Relaxed structures: Ba2ScNbO6

In Ba2ScNbO6, every Ba atom was replaced by Mg, Ca or Pb. Each began in the structure of Ba2ScNbO6, and the atoms and the lattice relaxed within its symmetry.

Mg2ScNbO6 (P4/mmm), unstable to distortion according to a learned potential, relaxed in r2SCAN (VASP):
{"group": "P4/mmm", "cell": {"a": 3.95, "c": 8.025}, "sites": [["Mg", "2g", 0, 0, 0.3144], ["Nb", "1c", 0.5, 0.5, 0], ["O", "2e", 0, 0.5, 0.5], ["O", "2f", 0, 0.5, 0], ["O", "2h", 0.5, 0.5, 0.2442], ["Sc", "1d", 0.5, 0.5, 0.5]]}

Mg2ScNbO6 (P4/mmm), unstable to distortion according to a learned potential, relaxed in PBE (VASP):
{"group": "P4/mmm", "cell": {"a": 3.973, "c": 8.076}, "sites": [["Mg", "2g", 0, 0, 0.3135], ["Nb", "1c", 0.5, 0.5, 0], ["O", "2e", 0, 0.5, 0.5], ["O", "2f", 0, 0.5, 0], ["O", "2h", 0.5, 0.5, 0.2441], ["Sc", "1d", 0.5, 0.5, 0.5]]}

Pb2ScNbO6 (P4/mmm), unstable to distortion according to a learned potential, relaxed in PBE (VASP):
{"group": "P4/mmm", "cell": {"a": 4.089, "c": 8.232}, "sites": [["Nb", "1c", 0.5, 0.5, 0], ["O", "2e", 0, 0.5, 0.5], ["O", "2f", 0, 0.5, 0], ["O", "2h", 0.5, 0.5, 0.2385], ["Pb", "2g", 0, 0, 0.2786], ["Sc", "1d", 0.5, 0.5, 0.5]]}

Pb2ScNbO6 (P4/mmm), held on the lattice of Ba2ScNbO6, relaxed in PBE (VASP):
{"group": "P4/mmm", "cell": {"a": 4.137, "c": 8.359}, "sites": [["Nb", "1c", 0.5, 0.5, 0], ["O", "2e", 0, 0.5, 0.5], ["O", "2f", 0, 0.5, 0], ["O", "2h", 0.5, 0.5, 0.2368], ["Pb", "2g", 0, 0, 0.2792], ["Sc", "1d", 0.5, 0.5, 0.5]]}
